Relaxed structures: HfTiNO

In HfTiNO, every Ti atom was replaced by Cr, Zr or Sn. Each began in the structure of HfTiNO, and the atoms and the lattice relaxed within its symmetry.

HfCrNO (R3m), held on the lattice of HfTiNO, spin-polarized, relaxed in PBEsol (VASP):
{"group": "R3m", "cell": {"a": 3.105, "c": 15.133}, "sites": [["Cr", "3a", 0, 0, 0.0223], ["Hf", "3a", 0, 0, 0.4928], ["N", "3a", 0, 0, 0.7413], ["O", "3a", 0, 0, 0.2436]]}
